Relaxed structures: NaAlAsH

A uniaxial stress strained NaAlAsH along [11-20]. Positive strain is tensile. Indices refer to the conventional cell of the ordered crystal (P63mc). The atoms and the rest of the lattice relaxed, so that the only stress is the imposed one.

NaAlAsH (P63mc), relaxed in WC (GPAW):
{"group": "P6_3mc", "cell": {"a": 3.981, "c": 10.794}, "sites": [["Al", "2a", 0, 0, 0.2339], ["As", "2b", "1/3", "2/3", 0.313], ["H", "2a", 0, 0, 0.0791], ["Na", "2b", "1/3", "2/3", 0.0045]]}

NaAlAsH (P63mc), relaxed in MS-B86bl (VASP):
{"group": "P6_3mc", "cell": {"a": 4.01, "c": 11.204}, "sites": [["Al", "2a", 0, 0, 0.2344], ["As", "2b", "1/3", "2/3", 0.3104], ["H", "2a", 0, 0, 0.0854], ["Na", "2b", "1/3", "2/3", 0.0004]]}

NaAlAsH (P63mc), -2% uniaxial strain along [11-20], relaxed in r2SCAN (our DFT code):
{"group": "Cmc2_1", "cell": {"a": 3.905, "b": 6.934, "c": 10.877}, "sites": [["Al", "4a", 0, 0.0008, 0.2659], ["As", "4a", 0, 0.3317, 0.1881], ["H", "4a", 0, 0.0021, 0.4183], ["Na", "4a", 0, 0.3337, 0.4971]]}

NaAlAsH (P63mc), -2% uniaxial strain along [11-20], relaxed in PBEsol (our DFT code):
{"group": "Cmc2_1", "cell": {"a": 3.897, "b": 6.923, "c": 10.842}, "sites": [["Al", "4a", 0, 0.0013, 0.2663], ["As", "4a", 0, 0.332, 0.1865], ["H", "4a", 0, 0.0024, 0.4206], ["Na", "4a", 0, 0.3337, 0.4959]]}

NaAlAsH (P63mc), -2% uniaxial strain along [11-20], relaxed in WC (GPAW):
{"group": "Cmc2_1", "cell": {"a": 3.902, "b": 6.931, "c": 10.863}, "sites": [["Al", "4a", 0, 0.0013, 0.2665], ["As", "4a", 0, 0.3321, 0.1866], ["H", "4a", 0, 0.0025, 0.4204], ["Na", "4a", 0, 0.3337, 0.4959]]}

NaAlAsH (P63mc), -1% uniaxial strain along [11-20], relaxed in r2SCAN (our DFT code):
{"group": "Cmc2_1", "cell": {"a": 3.945, "b": 6.918, "c": 10.845}, "sites": [["Al", "4a", 0, 0.0004, 0.2657], ["As", "4a", 0, 0.3325, 0.1883], ["H", "4a", 0, 0.001, 0.4185], ["Na", "4a", 0, 0.3335, 0.4969]]}

NaAlAsH (P63mc), -1% uniaxial strain along [11-20], relaxed in PBEsol (our DFT code):
{"group": "Cmc2_1", "cell": {"a": 3.937, "b": 6.905, "c": 10.807}, "sites": [["Al", "4a", 0, 0.0006, 0.2661], ["As", "4a", 0, 0.3326, 0.1867], ["H", "4a", 0, 0.0012, 0.4209], ["Na", "4a", 0, 0.3335, 0.4957]]}

NaAlAsH (P63mc), -1% uniaxial strain along [11-20], relaxed in WC (GPAW):
{"group": "Cmc2_1", "cell": {"a": 3.942, "b": 6.914, "c": 10.828}, "sites": [["Al", "4a", 0, 0.0006, 0.2663], ["As", "4a", 0, 0.3327, 0.1868], ["H", "4a", 0, 0.0012, 0.4206], ["Na", "4a", 0, 0.3335, 0.4957]]}

NaAlAsH (P63mc), +1% uniaxial strain along [11-20], relaxed in r2SCAN (our DFT code):
{"group": "Cmc2_1", "cell": {"a": 4.025, "b": 6.885, "c": 10.78}, "sites": [["Al", "4a", 0, 0.0003, 0.2653], ["As", "4a", 0, 0.3342, 0.6887], ["H", "4a", 0, 0.001, 0.4189], ["Na", "4a", 0, 0.3332, 0.9965]]}

NaAlAsH (P63mc), +1% uniaxial strain along [11-20], relaxed in PBEsol (our DFT code):
{"group": "Cmc2_1", "cell": {"a": 4.016, "b": 6.87, "c": 10.741}, "sites": [["Al", "4a", 0, 0.0005, 0.2657], ["As", "4a", 0, 0.3341, 0.6871], ["H", "4a", 0, 0.0012, 0.4213], ["Na", "4a", 0, 0.3332, 0.9953]]}

NaAlAsH (P63mc), +1% uniaxial strain along [11-20], relaxed in WC (GPAW):
{"group": "Cmc2_1", "cell": {"a": 4.021, "b": 6.878, "c": 10.761}, "sites": [["Al", "4a", 0, 0.0005, 0.2659], ["As", "4a", 0, 0.3341, 0.6872], ["H", "4a", 0, 0.0012, 0.4211], ["Na", "4a", 0, 0.3332, 0.9953]]}

NaAlAsH (P63mc), +1% uniaxial strain along [11-20], relaxed in MS-B86bl (VASP):
{"group": "Cmc2_1", "cell": {"a": 4.052, "b": 6.928, "c": 11.158}, "sites": [["Al", "4a", 0, 0.0002, 0.2654], ["As", "4a", 0, 0.3344, 0.6897], ["H", "4a", 0, 0.0012, 0.4149], ["Na", "4a", 0, 0.3317, 0.9994]]}

NaAlAsH (P63mc), +2% uniaxial strain along [11-20], relaxed in r2SCAN (our DFT code):
{"group": "Cmc2_1", "cell": {"a": 4.064, "b": 6.868, "c": 10.753}, "sites": [["Al", "4a", 0, 0.0005, 0.2651], ["As", "4a", 0, 0.3352, 0.6889], ["H", "4a", 0, 0.002, 0.4191], ["Na", "4a", 0, 0.333, 0.9963]]}

NaAlAsH (P63mc), +2% uniaxial strain along [11-20], relaxed in PBEsol (our DFT code):
{"group": "Cmc2_1", "cell": {"a": 4.056, "b": 6.853, "c": 10.709}, "sites": [["Al", "4a", 0, 0.0009, 0.2655], ["As", "4a", 0, 0.3349, 0.6873], ["H", "4a", 0, 0.0023, 0.4216], ["Na", "4a", 0, 0.3331, 0.995]]}

NaAlAsH (P63mc), +2% uniaxial strain along [11-20], relaxed in WC (GPAW):
{"group": "Cmc2_1", "cell": {"a": 4.061, "b": 6.86, "c": 10.729}, "sites": [["Al", "4a", 0, 0.001, 0.2657], ["As", "4a", 0, 0.3349, 0.6874], ["H", "4a", 0, 0.0024, 0.4213], ["Na", "4a", 0, 0.3331, 0.995]]}

NaAlAsH (P63mc), +2% uniaxial strain along [11-20], other dimensions held, relaxed in r2SCAN (our DFT code):
{"group": "Cmc2_1", "cell": {"a": 4.064, "b": 6.902, "c": 10.812}, "sites": [["Al", "4a", 0, 0.0003, 0.2651], ["As", "4a", 0, 0.3349, 0.6894], ["H", "4a", 0, 0.0014, 0.4184], ["Na", "4a", 0, 0.3332, 0.9965]]}

NaAlAsH (P63mc), +2% uniaxial strain along [11-20], other dimensions held, relaxed in PBEsol (our DFT code):
{"group": "Cmc2_1", "cell": {"a": 4.056, "b": 6.888, "c": 10.774}, "sites": [["Al", "4a", 0, 0.0006, 0.2654], ["As", "4a", 0, 0.3347, 0.6879], ["H", "4a", 0, 0.0017, 0.4207], ["Na", "4a", 0, 0.3332, 0.9954]]}

NaAlAsH (P63mc), +2% uniaxial strain along [11-20], other dimensions held, relaxed in WC (GPAW):
{"group": "Cmc2_1", "cell": {"a": 4.061, "b": 6.896, "c": 10.794}, "sites": [["Al", "4a", 0, 0.0006, 0.2656], ["As", "4a", 0, 0.3347, 0.6879], ["H", "4a", 0, 0.0017, 0.4205], ["Na", "4a", 0, 0.3332, 0.9954]]}

NaAlAsH (P63mc), +2% uniaxial strain along [11-20], other dimensions held, relaxed in MS-B86bl (VASP):
{"group": "Cmc2_1", "cell": {"a": 4.092, "b": 6.949, "c": 11.107}, "sites": [["Al", "4a", 0, 0, 0.765], ["As", "4a", 0, 0.3353, 0.69], ["H", "4a", 0, 0.0022, 0.415], ["Na", "4a", 0, 0.3273, 0.9994]]}
